Relaxed structures: Sr2CuO2Br

In Sr2CuO2Br, every Sr atom was replaced by Ba or Pb. Each began in the structure of Sr2CuO2Br, and the atoms and the lattice relaxed within its symmetry.

Sr2CuO2Br (R-3m), relaxed in PBEsol (VASP):
{"group": "R-3m", "cell": {"a": 4.015, "c": 28.151}, "sites": [["Br", "3a", 0, 0, 0], ["Cu", "3b", 0, 0, 0.5], ["O", "6c", 0, 0, 0.4362], ["Sr", "6c", 0, 0, 0.253]]}

Ba2CuO2Br (R-3m), relaxed in PBEsol (VASP):
{"group": "R-3m", "cell": {"a": 4.296, "c": 29.052}, "sites": [["Ba", "6c", 0, 0, 0.2519], ["Br", "3a", 0, 0, 0], ["Cu", "3b", 0, 0, 0.5], ["O", "6c", 0, 0, 0.4384]]}

Ba2CuO2Br (R-3m), held on the lattice of Sr2CuO2Br, relaxed in PBEsol (VASP):
{"group": "R-3m", "cell": {"a": 4.015, "c": 28.151}, "sites": [["Ba", "6c", 0, 0, 0.2548], ["Br", "3a", 0, 0, 0], ["Cu", "3b", 0, 0, 0.5], ["O", "6c", 0, 0, 0.4377]]}
